Relaxed structures: Zr2Ti3NbN6

In Zr2Ti3NbN6, one Zr atom in 8 (site 1 of 2) was replaced by Sn, Hf or Bi. All runs used one cell of 48 atoms, in which the atoms and the lattice relaxed.

Zr2Ti3NbN6 (P3m1), relaxed in r2SCAN+SOC:
{"group": "P3m1", "cell": {"a": 3.096, "c": 15.245}, "sites": [["N", "1a", 0, 0, 0.0765], ["N", "1a", 0, 0, 0.5933], ["N", "1b", "1/3", "2/3", 0.4139], ["N", "1b", "1/3", "2/3", 0.9195], ["N", "1c", "2/3", "1/3", 0.2328], ["N", "1c", "2/3", "1/3", 0.7646], ["Nb", "1b", "1/3", "2/3", 0.6783], ["Ti", "1a", 0, 0, 0.8402], ["Ti", "1b", "1/3", "2/3", 0.1549], ["Ti", "1c", "2/3", "1/3", 0.999], ["Zr", "1a", 0, 0, 0.3236], ["Zr", "1c", "2/3", "1/3", 0.5033]]}

Zr2Ti3NbN6 (P3m1), relaxed in HSE06:
{"group": "P3m1", "cell": {"a": 3.077, "c": 15.15}, "sites": [["N", "1a", 0, 0, 0.0764], ["N", "1a", 0, 0, 0.5931], ["N", "1b", "1/3", "2/3", 0.4141], ["N", "1b", "1/3", "2/3", 0.9194], ["N", "1c", "2/3", "1/3", 0.2324], ["N", "1c", "2/3", "1/3", 0.7654], ["Nb", "1b", "1/3", "2/3", 0.6786], ["Ti", "1a", 0, 0, 0.8393], ["Ti", "1b", "1/3", "2/3", 0.1547], ["Ti", "1c", "2/3", "1/3", 0.9993], ["Zr", "1a", 0, 0, 0.3238], ["Zr", "1c", "2/3", "1/3", 0.5034]]}

Sn substituting for Zr (site 1 of 2) in Zr2Ti3NbN6 (P3m1), 1 in 8, relaxed in r2SCAN:
{"group": "P3m1", "cell": {"a": 6.193, "c": 15.305}, "sites": [["N", "1a", 0, 0, 0.2326], ["N", "1a", 0, 0, 0.761], ["N", "1b", "1/3", "2/3", 0.4139], ["N", "1b", "1/3", "2/3", 0.9205], ["N", "1c", "2/3", "1/3", 0.0763], ["N", "1c", "2/3", "1/3", 0.5864], ["N", "3d", 0.0049, 0.5025, 0.7675], ["N", "3d", 0.1598, 0.3196, 0.5946], ["N", "3d", 0.1668, 0.3335, 0.0765], ["N", "3d", 0.3298, 0.1649, 0.4141], ["N", "3d", 0.3326, 0.1663, 0.9195], ["N", "3d", 0.5015, 0.003, 0.2312], ["Nb", "1b", "1/3", "2/3", 0.6808], ["Nb", "3d", 0.3569, 0.1785, 0.6796], ["Sn", "1a", 0, 0, 0.5023], ["Ti", "1a", 0, 0, 0.9985], ["Ti", "1b", "1/3", "2/3", 0.1571], ["Ti", "1c", "2/3", "1/3", 0.84], ["Ti", "3d", 0.1669, 0.3337, 0.8415], ["Ti", "3d", 0.3346, 0.1673, 0.1541], ["Ti", "3d", 0.5, 0.0001, 0.9991], ["Zr", "1c", "2/3", "1/3", 0.32], ["Zr", "3d", 0.0053, 0.5027, 0.504], ["Zr", "3d", 0.1691, 0.3382, 0.322]]}

Sn substituting for Zr (site 1 of 2) in Zr2Ti3NbN6 (P3m1), 1 in 8, relaxed in PBEsol:
{"group": "P3m1", "cell": {"a": 6.15, "c": 15.216}, "sites": [["N", "1a", 0, 0, 0.2317], ["N", "1a", 0, 0, 0.7615], ["N", "1b", "1/3", "2/3", 0.4137], ["N", "1b", "1/3", "2/3", 0.9206], ["N", "1c", "2/3", "1/3", 0.076], ["N", "1c", "2/3", "1/3", 0.5897], ["N", "3d", 0.0042, 0.5021, 0.7672], ["N", "3d", 0.162, 0.324, 0.597], ["N", "3d", 0.1668, 0.3336, 0.0761], ["N", "3d", 0.3328, 0.1664, 0.9196], ["N", "3d", 0.333, 0.1665, 0.4122], ["N", "3d", 0.501, 0.0019, 0.2307], ["Nb", "1b", "1/3", "2/3", 0.6822], ["Nb", "3d", 0.3515, 0.1757, 0.6803], ["Sn", "1a", 0, 0, 0.5012], ["Ti", "1a", 0, 0, 0.9986], ["Ti", "1b", "1/3", "2/3", 0.156], ["Ti", "1c", "2/3", "1/3", 0.8404], ["Ti", "3d", 0.1668, 0.3336, 0.8418], ["Ti", "3d", 0.3341, 0.1671, 0.1537], ["Ti", "3d", 0.5001, 0.0002, 0.9989], ["Zr", "1c", "2/3", "1/3", 0.3192], ["Zr", "3d", 0.0031, 0.5016, 0.5039], ["Zr", "3d", 0.1687, 0.3374, 0.3216]]}

Sn substituting for Zr (site 1 of 2) in Zr2Ti3NbN6 (P3m1), 1 in 8, relaxed in r2SCAN+SOC:
{"group": "P3m1", "cell": {"a": 6.193, "c": 15.305}, "sites": [["N", "1a", 0, 0, 0.2326], ["N", "1a", 0, 0, 0.761], ["N", "1b", "1/3", "2/3", 0.4139], ["N", "1b", "1/3", "2/3", 0.9204], ["N", "1c", "2/3", "1/3", 0.0763], ["N", "1c", "2/3", "1/3", 0.5864], ["N", "3d", 0.0049, 0.5025, 0.7674], ["N", "3d", 0.1597, 0.3194, 0.5945], ["N", "3d", 0.1668, 0.3335, 0.0765], ["N", "3d", 0.3296, 0.1648, 0.4142], ["N", "3d", 0.3326, 0.1663, 0.9195], ["N", "3d", 0.5015, 0.0029, 0.2312], ["Nb", "1b", "1/3", "2/3", 0.6808], ["Nb", "3d", 0.3568, 0.1784, 0.6795], ["Sn", "1a", 0, 0, 0.5022], ["Ti", "1a", 0, 0, 0.9985], ["Ti", "1b", "1/3", "2/3", 0.1572], ["Ti", "1c", "2/3", "1/3", 0.8399], ["Ti", "3d", 0.1669, 0.3337, 0.8415], ["Ti", "3d", 0.3346, 0.1673, 0.1541], ["Ti", "3d", 0.5001, 0.0001, 0.9991], ["Zr", "1c", "2/3", "1/3", 0.3201], ["Zr", "3d", 0.0054, 0.5027, 0.504], ["Zr", "3d", 0.1691, 0.3381, 0.322]]}

Sn substituting for Zr (site 1 of 2) in Zr2Ti3NbN6 (P3m1), 1 in 8, relaxed in HSE06:
{"group": "P3m1", "cell": {"a": 6.156, "c": 15.207}, "sites": [["N", "1a", 0, 0, 0.2323], ["N", "1a", 0, 0, 0.7611], ["N", "1b", "1/3", "2/3", 0.4145], ["N", "1b", "1/3", "2/3", 0.92], ["N", "1c", "2/3", "1/3", 0.0763], ["N", "1c", "2/3", "1/3", 0.5861], ["N", "3d", 0.0034, 0.5017, 0.7681], ["N", "3d", 0.1593, 0.3186, 0.5938], ["N", "3d", 0.1667, 0.3335, 0.0765], ["N", "3d", 0.3285, 0.1642, 0.415], ["N", "3d", 0.3321, 0.1661, 0.9192], ["N", "3d", 0.5016, 0.0032, 0.2308], ["Nb", "1b", "1/3", "2/3", 0.6816], ["Nb", "3d", 0.3581, 0.1791, 0.6794], ["Sn", "1a", 0, 0, 0.5026], ["Ti", "1a", 0, 0, 0.9983], ["Ti", "1b", "1/3", "2/3", 0.1578], ["Ti", "1c", "2/3", "1/3", 0.8396], ["Ti", "3d", 0.1673, 0.3345, 0.8406], ["Ti", "3d", 0.3356, 0.1678, 0.1538], ["Ti", "3d", 0.5003, 0.0005, 0.9994], ["Zr", "1c", "2/3", "1/3", 0.3203], ["Zr", "3d", 0.0053, 0.5027, 0.504], ["Zr", "3d", 0.1695, 0.339, 0.3225]]}

Hf substituting for Zr (site 1 of 2) in Zr2Ti3NbN6 (P3m1), 1 in 8, relaxed in r2SCAN:
{"group": "P3m1", "cell": {"a": 6.189, "c": 15.237}, "sites": [["Hf", "1a", 0, 0, 0.5027], ["N", "1a", 0, 0, 0.233], ["N", "1a", 0, 0, 0.7647], ["N", "1b", "1/3", "2/3", 0.4141], ["N", "1b", "1/3", "2/3", 0.9194], ["N", "1c", "2/3", "1/3", 0.0766], ["N", "1c", "2/3", "1/3", 0.5934], ["N", "3d", 0.0005, 0.5002, 0.7644], ["N", "3d", 0.1638, 0.3276, 0.5917], ["N", "3d", 0.1667, 0.3333, 0.0766], ["N", "3d", 0.3296, 0.1648, 0.4153], ["N", "3d", 0.3333, 0.1666, 0.9194], ["N", "3d", 0.5002, 0.0003, 0.2329], ["Nb", "1b", "1/3", "2/3", 0.6768], ["Nb", "3d", 0.3327, 0.1663, 0.6784], ["Ti", "1a", 0, 0, 0.999], ["Ti", "1b", "1/3", "2/3", 0.1552], ["Ti", "1c", "2/3", "1/3", 0.8404], ["Ti", "3d", 0.1667, 0.3334, 0.84], ["Ti", "3d", 0.334, 0.167, 0.1552], ["Ti", "3d", 0.5001, 0.0002, 0.999], ["Zr", "1c", "2/3", "1/3", 0.3244], ["Zr", "3d", 0.0006, 0.5003, 0.5036], ["Zr", "3d", 0.1669, 0.3339, 0.3236]]}

Hf substituting for Zr (site 1 of 2) in Zr2Ti3NbN6 (P3m1), 1 in 8, relaxed in PBEsol:
{"group": "P3m1", "cell": {"a": 6.146, "c": 15.132}, "sites": [["Hf", "1a", 0, 0, 0.5029], ["N", "1a", 0, 0, 0.2326], ["N", "1a", 0, 0, 0.7645], ["N", "1b", "1/3", "2/3", 0.4139], ["N", "1b", "1/3", "2/3", 0.9194], ["N", "1c", "2/3", "1/3", 0.0764], ["N", "1c", "2/3", "1/3", 0.5941], ["N", "3d", 0.0006, 0.5003, 0.7642], ["N", "3d", 0.1643, 0.3287, 0.5927], ["N", "3d", 0.1667, 0.3334, 0.0765], ["N", "3d", 0.3302, 0.1651, 0.4149], ["N", "3d", 0.3333, 0.1667, 0.9194], ["N", "3d", 0.5002, 0.0004, 0.2325], ["Nb", "1b", "1/3", "2/3", 0.6772], ["Nb", "3d", 0.333, 0.1665, 0.6785], ["Ti", "1a", 0, 0, 0.9989], ["Ti", "1b", "1/3", "2/3", 0.155], ["Ti", "1c", "2/3", "1/3", 0.8405], ["Ti", "3d", 0.1667, 0.3334, 0.8404], ["Ti", "3d", 0.3338, 0.1669, 0.155], ["Ti", "3d", 0.5001, 0.0001, 0.9988], ["Zr", "1c", "2/3", "1/3", 0.3242], ["Zr", "3d", 0.0004, 0.5002, 0.5036], ["Zr", "3d", 0.1668, 0.3337, 0.3235]]}

Hf substituting for Zr (site 1 of 2) in Zr2Ti3NbN6 (P3m1), 1 in 8, relaxed in r2SCAN+SOC:
{"group": "P3m1", "cell": {"a": 6.189, "c": 15.237}, "sites": [["Hf", "1a", 0, 0, 0.5027], ["N", "1a", 0, 0, 0.233], ["N", "1a", 0, 0, 0.7648], ["N", "1b", "1/3", "2/3", 0.4141], ["N", "1b", "1/3", "2/3", 0.9194], ["N", "1c", "2/3", "1/3", 0.0766], ["N", "1c", "2/3", "1/3", 0.5935], ["N", "3d", 0.0004, 0.5002, 0.7643], ["N", "3d", 0.1637, 0.3274, 0.5916], ["N", "3d", 0.1667, 0.3333, 0.0766], ["N", "3d", 0.3295, 0.1647, 0.4154], ["N", "3d", 0.3332, 0.1666, 0.9194], ["N", "3d", 0.5002, 0.0004, 0.2329], ["Nb", "1b", "1/3", "2/3", 0.6768], ["Nb", "3d", 0.3322, 0.1661, 0.6784], ["Ti", "1a", 0, 0, 0.999], ["Ti", "1b", "1/3", "2/3", 0.1552], ["Ti", "1c", "2/3", "1/3", 0.8404], ["Ti", "3d", 0.1667, 0.3334, 0.84], ["Ti", "3d", 0.334, 0.167, 0.1552], ["Ti", "3d", 0.5001, 0.0002, 0.999], ["Zr", "1c", "2/3", "1/3", 0.3244], ["Zr", "3d", 0.0006, 0.5003, 0.5037], ["Zr", "3d", 0.1669, 0.3339, 0.3237]]}

Bi substituting for Zr (site 1 of 2) in Zr2Ti3NbN6 (P3m1), 1 in 8, relaxed in r2SCAN:
{"group": "P3m1", "cell": {"a": 6.209, "c": 15.425}, "sites": [["Bi", "1a", 0, 0, 0.5055], ["N", "1a", 0, 0, 0.231], ["N", "1a", 0, 0, 0.7634], ["N", "1b", "1/3", "2/3", 0.4111], ["N", "1b", "1/3", "2/3", 0.9211], ["N", "1c", "2/3", "1/3", 0.076], ["N", "1c", "2/3", "1/3", 0.587], ["N", "3d", 0.0005, 0.5003, 0.2299], ["N", "3d", 0.0041, 0.502, 0.7702], ["N", "3d", 0.1667, 0.3333, 0.0757], ["N", "3d", 0.1712, 0.3424, 0.6054], ["N", "3d", 0.3321, 0.166, 0.9207], ["N", "3d", 0.3448, 0.1724, 0.4034], ["Nb", "1b", "1/3", "2/3", 0.6833], ["Nb", "3d", 0.363, 0.1815, 0.6825], ["Ti", "1a", 0, 0, 0.0002], ["Ti", "1b", "1/3", "2/3", 0.1533], ["Ti", "1c", "2/3", "1/3", 0.8408], ["Ti", "3d", 0.1666, 0.3332, 0.843], ["Ti", "3d", 0.3333, 0.1667, 0.152], ["Ti", "3d", 0.5003, 0.0007, 0.9995], ["Zr", "1c", "2/3", "1/3", 0.3166], ["Zr", "3d", 0.0043, 0.5022, 0.5008], ["Zr", "3d", 0.1687, 0.3375, 0.3204]]}

Bi substituting for Zr (site 1 of 2) in Zr2Ti3NbN6 (P3m1), 1 in 8, relaxed in PBEsol:
{"group": "P3m1", "cell": {"a": 6.171, "c": 15.281}, "sites": [["Bi", "1a", 0, 0, 0.5039], ["N", "1a", 0, 0, 0.2307], ["N", "1a", 0, 0, 0.7622], ["N", "1b", "1/3", "2/3", 0.4122], ["N", "1b", "1/3", "2/3", 0.921], ["N", "1c", "2/3", "1/3", 0.0758], ["N", "1c", "2/3", "1/3", 0.5894], ["N", "3d", 0.0008, 0.5004, 0.2296], ["N", "3d", 0.0026, 0.5013, 0.7693], ["N", "3d", 0.1667, 0.3334, 0.0755], ["N", "3d", 0.1709, 0.3417, 0.6041], ["N", "3d", 0.3322, 0.1661, 0.9205], ["N", "3d", 0.345, 0.1725, 0.4054], ["Nb", "1b", "1/3", "2/3", 0.6838], ["Nb", "3d", 0.3575, 0.1788, 0.6822], ["Ti", "1a", 0, 0, 0.9996], ["Ti", "1b", "1/3", "2/3", 0.1536], ["Ti", "1c", "2/3", "1/3", 0.8411], ["Ti", "3d", 0.1668, 0.3336, 0.8427], ["Ti", "3d", 0.3333, 0.1667, 0.1525], ["Ti", "3d", 0.5003, 0.0007, 0.999], ["Zr", "1c", "2/3", "1/3", 0.3167], ["Zr", "3d", 0.0024, 0.5012, 0.502], ["Zr", "3d", 0.1687, 0.3373, 0.3204]]}

Bi substituting for Zr (site 1 of 2) in Zr2Ti3NbN6 (P3m1), 1 in 8, relaxed in r2SCAN+SOC:
{"group": "P3m1", "cell": {"a": 6.195, "c": 15.547}, "sites": [["Bi", "1a", 0, 0, 0.5059], ["N", "1a", 0, 0, 0.2298], ["N", "1a", 0, 0, 0.7651], ["N", "1b", "1/3", "2/3", 0.4099], ["N", "1b", "1/3", "2/3", 0.9218], ["N", "1c", "2/3", "1/3", 0.0756], ["N", "1c", "2/3", "1/3", 0.5884], ["N", "3d", 0.0023, 0.5012, 0.2287], ["N", "3d", 0.0048, 0.5024, 0.7715], ["N", "3d", 0.1668, 0.3336, 0.0751], ["N", "3d", 0.1731, 0.3463, 0.6108], ["N", "3d", 0.3323, 0.1661, 0.9213], ["N", "3d", 0.3473, 0.1737, 0.3979], ["Nb", "1b", "1/3", "2/3", 0.6857], ["Nb", "3d", 0.3627, 0.1813, 0.684], ["Ti", "1a", 0, 0, 0.0011], ["Ti", "1b", "1/3", "2/3", 0.1516], ["Ti", "1c", "2/3", "1/3", 0.8408], ["Ti", "3d", 0.1661, 0.3321, 0.8444], ["Ti", "3d", 0.3327, 0.1664, 0.151], ["Ti", "3d", 0.5006, 0.0013, 0.9994], ["Zr", "1c", "2/3", "1/3", 0.314], ["Zr", "3d", 0.0026, 0.5013, 0.5001], ["Zr", "3d", 0.1681, 0.3363, 0.3193]]}

Bi substituting for Zr (site 1 of 2) in Zr2Ti3NbN6 (P3m1), 1 in 8, relaxed in HSE06:
{"group": "P3m1", "cell": {"a": 6.178, "c": 15.315}, "sites": [["Bi", "1a", 0, 0, 0.5061], ["N", "1a", 0, 0, 0.2309], ["N", "1a", 0, 0, 0.764], ["N", "1b", "1/3", "2/3", 0.4114], ["N", "1b", "1/3", "2/3", 0.9206], ["N", "1c", "2/3", "1/3", 0.0761], ["N", "1c", "2/3", "1/3", 0.587], ["N", "3d", 0.001, 0.5005, 0.2299], ["N", "3d", 0.0039, 0.502, 0.7706], ["N", "3d", 0.1668, 0.3335, 0.0756], ["N", "3d", 0.1712, 0.3425, 0.6055], ["N", "3d", 0.3317, 0.1658, 0.9205], ["N", "3d", 0.3447, 0.1723, 0.4032], ["Nb", "1b", "1/3", "2/3", 0.684], ["Nb", "3d", 0.3635, 0.1818, 0.6827], ["Ti", "1a", 0, 0, 0.0012], ["Ti", "1b", "1/3", "2/3", 0.1529], ["Ti", "1c", "2/3", "1/3", 0.8398], ["Ti", "3d", 0.167, 0.334, 0.8424], ["Ti", "3d", 0.333, 0.1665, 0.1513], ["Ti", "3d", 0.5004, 0.0008, 0.0001], ["Zr", "1c", "2/3", "1/3", 0.3162], ["Zr", "3d", 0.0048, 0.5024, 0.5005], ["Zr", "3d", 0.169, 0.3379, 0.3211]]}
